Computed properties of Hf3MoN4 (Pmn21)

Hf3MoN4 was built from W3MoN4 (Pmn21; itself made from WN by substitution) by replacing W by Hf.

LDA: plane-wave DFT, gave the structure
PET-OMat-S: machine-learned potential, relaxed for itself
r2SCAN: meta-GGA DFT, relaxed for itself

Computing times, on virtual CPUs of a shared Intel Xeon (Granite Rapids) server
Method | k-points | One run
LDA | 6×6×7 | 3.4 min on 2 CPUs
r2SCAN | 6×6×7 | 1.7 min on 6 CPUs
PET-OMat-S | n/a | under 1 s on 1 CPU
One run is the wall time to compute the 16-atom cell from scratch, at fixed geometry with those k-points, plus any analysis of its bands, orbitals and charges, which differs between methods.

The density of states is a broadened average over interpolated bands, and can be 20% or more from the value at the Fermi level itself.

Method | Formation energy (eV/atom) | Volume per atom (Å³) | Bulk modulus (GPa) | Density of states within 0.4 eV of E_F (states/eV per atom)
LDA | −1.574 | 10.95 | n/a | 0.39
PET-OMat-S | −1.313 | 11.40 | 268 | n/a
r2SCAN | −1.357 | 11.42 | n/a | 0.34

It has no band gap in LDA, and the states at the Fermi level are mainly Hf d and Mo d.

At 0 K, PET-OMat-S finds no imaginary vibration in a supercell of 32 atoms.

data_Hf3MoN4
_symmetry_space_group_name_H-M 'Pmn21'
_symmetry_Int_Tables_number 31
_cell_length_a 5.693
_cell_length_b 5.969
_cell_length_c 5.157
_cell_angle_alpha 90
_cell_angle_beta 90
_cell_angle_gamma 90
loop_
_atom_site_label
_atom_site_fract_x
_atom_site_fract_y
_atom_site_fract_z
N1 0.2473 0.6244 0.3309
N2 0.2462 0.1265 0.3375
Mo1 0 0.3764 0.494
Hf1 0 0.6174 0.9957
Hf2 0 0.1326 0.0037
Hf3 0 0.8749 0.5031